Relaxed structures: TiNb2MoN4

Biaxial strain was applied to TiNb2MoN4 in the (11-20) plane. Positive strain is tensile. The atoms and the rest of the lattice relaxed, so that the only stress is the imposed one.

TiNb2MoN4 (P3m1), relaxed in PBEsol (SIESTA):
{"group": "P3m1", "cell": {"a": 2.889, "c": 11.29}, "sites": [["Mo", "1a", 0, 0, 0.7552], ["N", "1b", "1/3", "2/3", 0.6356], ["N", "1b", "1/3", "2/3", 0.8762], ["N", "1c", "2/3", "1/3", 0.1183], ["N", "1c", "2/3", "1/3", 0.3707], ["Nb", "1a", 0, 0, 0.2447], ["Nb", "1a", 0, 0, 0.5006], ["Ti", "1a", 0, 0, 0.9987]]}

TiNb2MoN4 (P3m1), -1% biaxial strain in the (11-20) plane, relaxed in r2SCAN (VASP):
{"group": "Cm", "cell": {"a": 4.986, "b": 2.928, "c": 11.216, "beta": 90.0}, "sites": [["Mo", "2a", 0.0013, 0, 0.7555], ["N", "2a", 0.1647, 0.5, 0.1172], ["N", "2a", 0.1649, 0.5, 0.3701], ["N", "2a", 0.3335, 0, 0.8781], ["N", "2a", 0.3364, 0, 0.6358], ["Nb", "2a", 0.0002, 0, 0.5006], ["Nb", "2a", 0.499, 0.5, 0.2443], ["Ti", "2a", 0.4999, 0.5, 0.9984]]}

TiNb2MoN4 (P3m1), -1% biaxial strain in the (11-20) plane, relaxed in PBE (VASP):
{"group": "Cm", "cell": {"a": 4.995, "b": 2.934, "c": 11.253, "beta": 90.0}, "sites": [["Mo", "2a", 0.0012, 0, 0.7552], ["N", "2a", 0.1648, 0.5, 0.1184], ["N", "2a", 0.1649, 0.5, 0.3706], ["N", "2a", 0.3337, 0, 0.8768], ["N", "2a", 0.3361, 0, 0.6352], ["Nb", "2a", 0.0001, 0, 0.5006], ["Nb", "2a", 0.4992, 0.5, 0.2446], ["Ti", "2a", 0.5, 0.5, 0.9987]]}

TiNb2MoN4 (P3m1), -1% biaxial strain in the (11-20) plane, relaxed in PBEsol (SIESTA):
{"group": "Cm", "cell": {"a": 4.953, "b": 2.91, "c": 11.184, "beta": 90.0}, "sites": [["Mo", "2a", 0.0012, 0, 0.7552], ["N", "2a", 0.1646, 0.5, 0.118], ["N", "2a", 0.1647, 0.5, 0.3706], ["N", "2a", 0.3341, 0, 0.8769], ["N", "2a", 0.336, 0, 0.6354], ["Nb", "2a", 0.0003, 0, 0.5007], ["Nb", "2a", 0.4992, 0.5, 0.2446], ["Ti", "2a", 0.4999, 0.5, 0.9986]]}

TiNb2MoN4 (P3m1), -0.5% biaxial strain in the (11-20) plane, relaxed in r2SCAN (VASP):
{"group": "Cm", "cell": {"a": 5.011, "b": 2.917, "c": 11.272, "beta": 90.0}, "sites": [["Mo", "2a", 0.0007, 0, 0.7555], ["N", "2a", 0.1658, 0.5, 0.1173], ["N", "2a", 0.1658, 0.5, 0.3701], ["N", "2a", 0.3334, 0, 0.8778], ["N", "2a", 0.3348, 0, 0.636], ["Nb", "2a", 0.0001, 0, 0.5005], ["Nb", "2a", 0.4995, 0.5, 0.2443], ["Ti", "2a", 0.5, 0.5, 0.9985]]}

TiNb2MoN4 (P3m1), -0.5% biaxial strain in the (11-20) plane, relaxed in PBE (VASP):
{"group": "Cm", "cell": {"a": 5.021, "b": 2.923, "c": 11.31, "beta": 90.0}, "sites": [["Mo", "2a", 0.0006, 0, 0.7552], ["N", "2a", 0.1658, 0.5, 0.1185], ["N", "2a", 0.1658, 0.5, 0.3706], ["N", "2a", 0.3335, 0, 0.8764], ["N", "2a", 0.3346, 0, 0.6353], ["Nb", "2a", 0.0001, 0, 0.5005], ["Nb", "2a", 0.4996, 0.5, 0.2447], ["Ti", "2a", 0.5, 0.5, 0.9988]]}

TiNb2MoN4 (P3m1), -0.5% biaxial strain in the (11-20) plane, relaxed in PBEsol (SIESTA):
{"group": "Cm", "cell": {"a": 4.978, "b": 2.899, "c": 11.24, "beta": 90.0}, "sites": [["Mo", "2a", 0.0006, 0, 0.7552], ["N", "2a", 0.1657, 0.5, 0.3706], ["N", "2a", 0.1657, 0.5, 0.1182], ["N", "2a", 0.3338, 0, 0.8765], ["N", "2a", 0.3346, 0, 0.6355], ["Nb", "2a", 0, 0, 0.5007], ["Nb", "2a", 0.4996, 0.5, 0.2446], ["Ti", "2a", 0.0001, 0, 0.9987]]}

TiNb2MoN4 (P3m1), +0.5% biaxial strain in the (11-20) plane, relaxed in r2SCAN (VASP):
{"group": "Cm", "cell": {"a": 5.062, "b": 2.897, "c": 11.386, "beta": 90.0}, "sites": [["Mo", "2a", 0.0006, 0, 0.2445], ["N", "2a", 0.1668, 0.5, 0.1228], ["N", "2a", 0.168, 0.5, 0.3636], ["N", "2a", 0.3325, 0, 0.8825], ["N", "2a", 0.3326, 0, 0.6299], ["Nb", "2a", 0.0001, 0, 0.4997], ["Nb", "2a", 0.4995, 0.5, 0.7556], ["Ti", "2a", 0.5, 0.5, 0.0013]]}

TiNb2MoN4 (P3m1), +0.5% biaxial strain in the (11-20) plane, relaxed in PBE (VASP):
{"group": "Cm", "cell": {"a": 5.071, "b": 2.903, "c": 11.423, "beta": 90.0}, "sites": [["Mo", "2a", 0.0006, 0, 0.2449], ["N", "2a", 0.1669, 0.5, 0.1243], ["N", "2a", 0.1678, 0.5, 0.3643], ["N", "2a", 0.3326, 0, 0.8812], ["N", "2a", 0.3326, 0, 0.6294], ["Nb", "2a", 0, 0, 0.4996], ["Nb", "2a", 0.4996, 0.5, 0.7553], ["Ti", "2a", 0, 0, 0.0011]]}

TiNb2MoN4 (P3m1), +0.5% biaxial strain in the (11-20) plane, relaxed in PBEsol (SIESTA):
{"group": "Cm", "cell": {"a": 5.028, "b": 2.879, "c": 11.353, "beta": 90.0}, "sites": [["Mo", "2a", 0.0007, 0, 0.2449], ["N", "2a", 0.1671, 0.5, 0.1241], ["N", "2a", 0.1678, 0.5, 0.3642], ["N", "2a", 0.3324, 0, 0.6293], ["N", "2a", 0.3324, 0, 0.8815], ["Nb", "2a", 0, 0, 0.4995], ["Nb", "2a", 0.4995, 0.5, 0.7553], ["Ti", "2a", 0.5, 0.5, 0.0012]]}

TiNb2MoN4 (P3m1), +1% biaxial strain in the (11-20) plane, relaxed in r2SCAN (VASP):
{"group": "Cm", "cell": {"a": 5.087, "b": 2.887, "c": 11.442, "beta": 90.0}, "sites": [["Mo", "2a", 0.0012, 0, 0.2446], ["N", "2a", 0.1669, 0.5, 0.1231], ["N", "2a", 0.1691, 0.5, 0.3632], ["N", "2a", 0.3317, 0, 0.8824], ["N", "2a", 0.3319, 0, 0.6299], ["Nb", "2a", 0.0001, 0, 0.4999], ["Nb", "2a", 0.499, 0.5, 0.7557], ["Ti", "2a", 0.5, 0.5, 0.0013]]}

TiNb2MoN4 (P3m1), +1% biaxial strain in the (11-20) plane, relaxed in PBE (VASP):
{"group": "Cm", "cell": {"a": 5.096, "b": 2.894, "c": 11.48, "beta": 90.0}, "sites": [["Mo", "2a", 0.0011, 0, 0.245], ["N", "2a", 0.1671, 0.5, 0.1246], ["N", "2a", 0.1687, 0.5, 0.364], ["N", "2a", 0.3319, 0, 0.881], ["N", "2a", 0.3319, 0, 0.6293], ["Nb", "2a", 0.0001, 0, 0.4998], ["Nb", "2a", 0.4992, 0.5, 0.7553], ["Ti", "2a", 0, 0, 0.0011]]}

TiNb2MoN4 (P3m1), +1% biaxial strain in the (11-20) plane, relaxed in PBEsol (SIESTA):
{"group": "Cm", "cell": {"a": 5.053, "b": 2.869, "c": 11.41, "beta": 90.0}, "sites": [["Mo", "2a", 0.0011, 0, 0.2449], ["N", "2a", 0.1675, 0.5, 0.1245], ["N", "2a", 0.1687, 0.5, 0.3639], ["N", "2a", 0.3317, 0, 0.6292], ["N", "2a", 0.3318, 0, 0.8814], ["Nb", "2a", 0, 0, 0.4996], ["Nb", "2a", 0.4992, 0.5, 0.7553], ["Ti", "2a", 0.5, 0.5, 0.0011]]}

TiNb2MoN4 (P3m1), +1% biaxial strain in the (11-20) plane, other dimensions held, relaxed in r2SCAN (VASP):
{"group": "Cm", "cell": {"a": 5.087, "b": 2.908, "c": 11.442, "beta": 90.0}, "sites": [["Mo", "2a", 0.0007, 0, 0.2446], ["N", "2a", 0.1667, 0.5, 0.1231], ["N", "2a", 0.1681, 0.5, 0.3633], ["N", "2a", 0.3324, 0, 0.8823], ["N", "2a", 0.3325, 0, 0.63], ["Nb", "2a", 0.0001, 0, 0.4998], ["Nb", "2a", 0.4994, 0.5, 0.7556], ["Ti", "2a", 0.5, 0.5, 0.0013]]}

TiNb2MoN4 (P3m1), +1% biaxial strain in the (11-20) plane, other dimensions held, relaxed in PBE (VASP):
{"group": "Cm", "cell": {"a": 5.096, "b": 2.913, "c": 11.48, "beta": 90.0}, "sites": [["Mo", "2a", 0.0007, 0, 0.245], ["N", "2a", 0.1668, 0.5, 0.1246], ["N", "2a", 0.1679, 0.5, 0.3641], ["N", "2a", 0.3325, 0, 0.6294], ["N", "2a", 0.3325, 0, 0.881], ["Nb", "2a", 0.0001, 0, 0.4997], ["Nb", "2a", 0.4995, 0.5, 0.7552], ["Ti", "2a", 0, 0, 0.0011]]}

TiNb2MoN4 (P3m1), +1% biaxial strain in the (11-20) plane, other dimensions held, relaxed in PBEsol (SIESTA):
{"group": "Cm", "cell": {"a": 5.053, "b": 2.888, "c": 11.41, "beta": 90.0}, "sites": [["Mo", "2a", 0.0006, 0, 0.245], ["N", "2a", 0.167, 0.5, 0.1246], ["N", "2a", 0.1679, 0.5, 0.364], ["N", "2a", 0.3324, 0, 0.6292], ["N", "2a", 0.3325, 0, 0.8813], ["Nb", "2a", 0.4996, 0.5, 0.7552], ["Nb", "2a", 0.5, 0.5, 0.4996], ["Ti", "2a", 0, 0, 0.0012]]}
